Crystal record: Pt8SiGe3 (I4/mmm)

Pt8SiGe3 was built from Pt2Si (I4/mmm) by replacing 75% of the Si by Ge in an ordered pattern.

PBEsol: plane-wave DFT (VASP), gave the structure
PET-OMat-S: machine-learned potential, relaxed for itself

Computing times, on virtual CPUs of a shared server
Method | k-points | One run
PBEsol (VASP) | 6×6×6 | 3.7 min on 2 CPUs
PET-OMat-S | n/a | under 1 s on 1 CPU
One run is the wall time to compute the 12-atom cell from scratch, at fixed geometry with those k-points, plus any analysis of its bands, orbitals and charges, which differs between methods.

The density of states is a broadened average over interpolated bands, and can be 20% or more from the value at the Fermi level itself. The k-mesh alone can make changes of about 3% in the density of states, so its trend here is hardly resolved.

The crystal is tetragonal (I4/mmm). Its primitive cell in fractional coordinates:
a, b, c = 5.59, 5.59, 7.35 Å; α, β, γ = 67.65°, 112.35°, 90°
Ge 0 0 0
Ge 0.25 0.25 0.5
Ge 0.5 0.5 0
Si 0.75 0.75 0.5
Pt 0.1193 0.875 0.7443
Pt 0.3807 0.1193 0.2557
Pt 0.625 0.3807 0.7443
Pt 0.875 0.625 0.2557
Pt 0.625 0.875 0.7443
Pt 0.875 0.1193 0.2557
Pt 0.1193 0.3807 0.7443
Pt 0.3807 0.625 0.2557

At 0 K, PET-OMat-S finds no imaginary vibration in a supercell of 48 atoms. Its PBEsol energy of mixing from Pt2Si and Pt2Ge in the I4/mmm structure is +4 meV/atom.

Property | PBEsol | PET-OMat-S
Formation energy (eV/atom) | −0.486 | −0.474
Volume per atom (Å³) | 16.14 | 16.75
Bulk modulus (GPa) | n/a | 180
Density of states within 0.4 eV of E_F (states/eV per atom) | 0.27 | n/a

It has no band gap in PBEsol, and the states at the Fermi level are mainly Pt d.